Computed properties of Ca2IrRhZn4 (Amm2)

Ca2IrRhZn4 was modelled from CaRhZn2 (Cmcm) by replacing 50% of the Rh by Ir in an ordered pattern.

How was it computed?
We optimised the atoms and lattice with plane-wave r2SCAN in our DFT code, keeping the symmetry. For comparison we relaxed it with the hybrid HSE06 (our DFT code), PBEsol (our DFT code) and the hybrid HSEsol+SOC (our DFT code).

Computing times, on virtual CPUs of a shared AMD EPYC server
Method | k-points | One run
r2SCAN (our DFT code) | 10×10×6 | 3.4 min on 1 CPU
r2SCAN (VASP) | 10×10×6 | not given
PBEsol (our DFT code) | 10×10×6 | 2.2 min on 1 CPU
OFR2 (VASP) | 10×10×6 | not given
r2SCAN+SOC (our DFT code) | 10×10×6 | 2.7 min on 4 CPUs
HSE06 (our DFT code) | 8×8×5 | 83 s on 8 CPUs
HSEsol+SOC (our DFT code) | 8×8×5 | 5.4 min on 16 CPUs
One run is the wall time to compute the 8-atom cell from scratch, at fixed geometry with those k-points, plus any analysis of its bands, orbitals and charges, which differs between methods.

HSE06 tends to make a metal's bands too wide and its moments too large, so a GGA is often nearer to measurement. HSEsol+SOC tends to make a metal's bands too wide and its moments too large, so a GGA is often nearer to measurement. HSEsol is HSE06's screened hybrid on PBEsol in place of PBE. The density of states is a broadened average over interpolated bands, and can be 20% or more from the value at the Fermi level itself.

Where are the atoms?
The crystal is orthorhombic (Amm2). Its primitive cell in POSCAR format:
Ca2IrRhZn4
1.0
2.0823 -5.1294 0
2.0823 5.1294 0
0 0 7.0673
Ca Zn Ir Rh
2 4 1 1
Direct
0.9358 0.0642 0.25
0.0635 0.9365 0.75
0.6563 0.3437 0.061
0.3439 0.6561 0.9384
0.3439 0.6561 0.5616
0.6563 0.3437 0.439
0.2201 0.7799 0.25
0.7802 0.2198 0.75

What is known of its stability?
At 0 K, PBEsol finds almost no stiffness against one strain, though HSE06 finds no imaginary vibration at the zone centre.

What does the calculation predict?
Formation energy (eV/atom): r2SCAN gives −0.414, HSE06 gives −0.413, PBEsol gives −0.344
Volume per atom (Å³): r2SCAN gives 18.87, HSE06 gives 19.53, PBEsol gives 18.07, HSEsol+SOC gives 18.79
Density of states within 0.4 eV of E_F (states/eV per atom): r2SCAN gives 0.41, HSE06 gives 0.35, PBEsol gives 0.43, HSEsol+SOC gives 0.35

It has no band gap in r2SCAN. It has none in HSE06 or HSEsol+SOC either.